Crystal record: PtAgSn6 (R-3)

This crystal was built from NiAgSn6 (R-3) by replacing Ni by Pt.

Structure relaxed by r2SCAN in our DFT code. Relaxed separately: the hybrid HSE06 (our DFT code), PBEsol (our DFT code) and the machine-learned potential PET-OMat-S.

Computing times, on virtual CPUs of a shared AMD EPYC server
Method | k-points | One run
r2SCAN (our DFT code) | 7×7×7 | 72 s on 1 CPU
r2SCAN (VASP) | 7×7×7 | not given
PBEsol (our DFT code) | 7×7×7 | 50 s on 1 CPU
MS-B86bl (VASP) | 7×7×7 | not given
r2SCAN (our DFT code, second run) | 7×7×7 | 43 s on 1 CPU
HSE06 (our DFT code) | 6×6×6 | 35 s on 8 CPUs
PET-OMat-S | n/a | under 1 s on 1 CPU
One run is the wall time to compute the 8-atom cell from scratch, at fixed geometry with those k-points, plus any analysis of its bands, orbitals and charges, which differs between methods.

HSE06 tends to make a metal's bands too wide and its moments too large, so a GGA is often nearer to measurement. The density of states is a broadened average over interpolated bands, and can be 20% or more from the value at the Fermi level itself.

Property | Method and value
Formation energy (eV/atom) | r2SCAN gives −0.014, HSE06 gives −0.055, PBEsol gives −0.122, PET-OMat-S gives −0.108
Volume per atom (Å³) | r2SCAN gives 25.20, HSE06 gives 25.10, PBEsol gives 24.51, PET-OMat-S gives 25.72
Bulk modulus (GPa) | PBEsol gives 65, PET-OMat-S gives 55
Density of states at E_F (states/eV per atom) | r2SCAN gives 0.42, HSE06 gives 0.33, PBEsol gives 0.45
Highest phonon at Γ (cm⁻¹) | PBEsol gives 176, PET-OMat-S gives 156

It has no band gap in r2SCAN. It has none in HSE06 either.

At 0 K, PBEsol finds no imaginary vibration at the zone centre.

The crystal is trigonal (R-3). Its primitive cell in extended XYZ format, in Å:
8
Lattice="3.3112 1.9117 5.3076 -3.3112 1.9117 5.3076 0 -3.8235 5.3076" pbc="T T T"
Pt 0 0 0
Ag 0 0 7.961
Sn 2.509 0.267 9.292
Sn -2.509 -0.267 6.631
Sn -1.023 -2.306 9.292
Sn 1.023 2.306 6.631
Sn -1.486 2.039 9.292
Sn 1.486 -2.039 6.631